Computed properties of BeCdZn3Se5 (Imm2)

BeCdZn3Se5 was built from MgCdZn3Se5 (Imm2; itself made from CdZn4Se5 by substitution) by replacing Mg by Be.

How was it computed?
Structure relaxed by r2SCAN in our DFT code. Also run on that structure: the hybrid HSE06 (our DFT code) and the hybrid DD-RSH-CAM (VASP). Relaxed separately: PBEsol (our DFT code).

Computing times, on virtual CPUs of a shared AMD EPYC server
Method | k-points | One run
r2SCAN (our DFT code) | 7×7×7 | 2.7 min on 1 CPU
PBEsol (our DFT code) | 7×7×7 | 2 min on 1 CPU
HSE06 (our DFT code) | 4×4×4 | 85 s on 2 CPUs
DD-RSH-CAM (VASP) | 4×4×4 | not given
One run is the wall time to compute the 10-atom cell from scratch, at fixed geometry with those k-points, plus any analysis of its bands, orbitals and charges, which differs between methods. One run of DD-RSH-CAM (VASP) leaves out the run for its permittivity.

DD-RSH-CAM is a range-separated dielectric-dependent hybrid on PBE, with full exact exchange at short range and a share 1/ε∞ at long range. Its range is here the published mean, and isn't fitted. By the cell's electronic permittivity in r2SCAN, 1/ε∞ is 15.9%.

What does the calculation predict?
Band gap (eV): r2SCAN gives 1.86, HSE06 gives 2.37, PBEsol gives 1.28, DD-RSH-CAM gives 3.02
Formation energy (eV/atom): r2SCAN gives −0.816, PBEsol gives −0.646
Volume per atom (Å³): r2SCAN gives 22.67, PBEsol gives 22.23
Mean static permittivity: r2SCAN gives 9.5
Bulk modulus (GPa): PBEsol gives 65
Harmonic-mean electron mass (m_e): r2SCAN gives 0.147, PBEsol gives 0.113

In r2SCAN the gap is direct; the valence edge is mainly Se p; the conduction edge is mainly Zn s and Se s.

What is known of its stability?
At 0 K, r2SCAN finds no imaginary vibration at the zone centre.

Where are the atoms?
data_BeCdZn3Se5
_symmetry_space_group_name_H-M 'Imm2'
_symmetry_Int_Tables_number 44
_cell_length_a 3.971
_cell_length_b 3.971
_cell_length_c 28.748
_cell_angle_alpha 90
_cell_angle_beta 90
_cell_angle_gamma 90
loop_
_atom_site_label
_atom_site_fract_x
_atom_site_fract_y
_atom_site_fract_z
Be1 0 0 0.2981
Zn1 0 0 0.1074
Zn2 0 0 0.7069
Zn3 0 0 0.8893
Se1 0 0.5 0.2571
Se2 0.5 0 0.3391
Se3 0 0.5 0.4387
Se4 0 0.5 0.0579
Se5 0.5 0 0.1572
Cd1 0 0 0.4983

Be has 4 Se at 2.31 Å; Zn has 4 Se at 2.44 to 2.45 Å; Cd has 4 Se at 2.62 Å.